In3Ga4P5As2 (Cm)

The starting structure is that of GaP (F-43m), with 2/7 of the P replaced by As and 3/7 of the Ga replaced by In in one ordered arrangement.

How was it computed?
We optimised the atoms and lattice with plane-wave PBE, keeping the symmetry. For comparison we relaxed it with the machine-learned potential PET-OMat-S.

Computing times, on virtual CPUs of a shared Intel Xeon (Granite Rapids) server
Method | k-points | One run
PBE | 7×7×3 | 1.7 min on 4 CPUs
r2SCAN | 7×7×3 | 3.3 min on 2 CPUs
PET-OMat-S | n/a | under 1 s on 1 CPU
One run is the wall time to compute the 14-atom cell from scratch, at fixed geometry with those k-points, plus any analysis of its bands, orbitals and charges, which differs between methods.

The formation energy's elemental references include orthorhombic P. The hardness isn't simulated, but is estimated as 0.151 times the shear modulus, by Teter's empirical rule. In tests on known covalent crystals, that was typically within 20% of the measured hardness, and at times 50% off. It leaves out the hardening of real samples by alloying, dopants and other defects.

Where are the atoms?
The crystal is monoclinic (Cm). Its primitive cell in extended XYZ format, in Å:
14
Lattice="0 -4.0687 0 -8.8998 2.0344 0.0074 3.755 0 -9.2448" pbc="T T T"
P -0.189 -2.034 -8.341
P -1.945 0 -1.738
P -5.041 -2.034 -2.996
P 0.313 -2.034 -4.378
P -6.172 -2.034 -6.7
Ga -3.23 -2.034 -1.41
Ga -0.968 0 -3.939
Ga -4.25 -2.034 -5.239
Ga 1.401 -2.034 -6.534
As -7.491 0 -0.314
As -2.849 0 -5.556
In 3.599 0 -9.132
In -6.569 0 -2.765
In -1.683 0 -7.931

What does the calculation predict?
Formation energy (eV/atom): PBE gives −0.311, PET-OMat-S gives −0.301
Bulk modulus (GPa): PBE gives 64, PET-OMat-S gives 62
Vickers hardness estimate (GPa): PBE gives 5.7, PET-OMat-S gives 5.6
Shear modulus (GPa): PBE gives 38, PET-OMat-S gives 37

The tight-binding model GFN1-xTB has no result, as it failed a test of convergence.

What is known of its stability?
At 0 K, PBE finds no imaginary vibration at the zone centre.